Relaxed structures: Al4AsP3

One point defect at a time was put into Al4AsP3: Al vacancy; As-on-Al antisite. The perfect cell has 32 atoms. Its lattice was held, and the atoms relaxed.

A neutral Al vacancy in Al4AsP3 (P-43m), 32-atom cell, spin-polarized, relaxed in PBE (VASP):
{"group": "R3m", "cell": {"a": 15.727, "c": 9.631}, "sites": [["Al", "9b", 0.0809, 0.1618, 0.6718], ["Al", "9b", 0.1664, 0.0832, 0.33], ["Al", "9b", 0.167, 0.3341, 0.3295], ["Al", "18c", 0.0037, 0.2511, 0.0032], ["As", "3a", 0, 0, 0.2257], ["As", "9b", 0.1667, 0.3334, 0.5856], ["P", "9b", 0.0839, 0.1679, 0.9191], ["P", "9b", 0.1654, 0.0827, 0.5815], ["P", "18c", 0.0002, 0.2499, 0.2512]]}

A neutral As-on-Al antisite in Al4AsP3 (P-43m), 32-atom cell, relaxed in PBE (VASP):
{"group": "R3m", "cell": {"a": 15.727, "c": 9.631}, "sites": [["Al", "9b", 0.0825, 0.1649, 0.6667], ["Al", "9b", 0.167, 0.334, 0.329], ["Al", "9b", 0.1715, 0.0858, 0.3351], ["Al", "18c", 0.003, 0.2537, 0.0026], ["As", "3a", 0, 0, 0.2578], ["As", "3a", 0, 0, 0.9916], ["As", "9b", 0.1672, 0.3344, 0.583], ["P", "9b", 0.089, 0.1781, 0.9135], ["P", "9b", 0.1662, 0.0831, 0.5835], ["P", "18c", 0.0013, 0.2504, 0.2504]]}
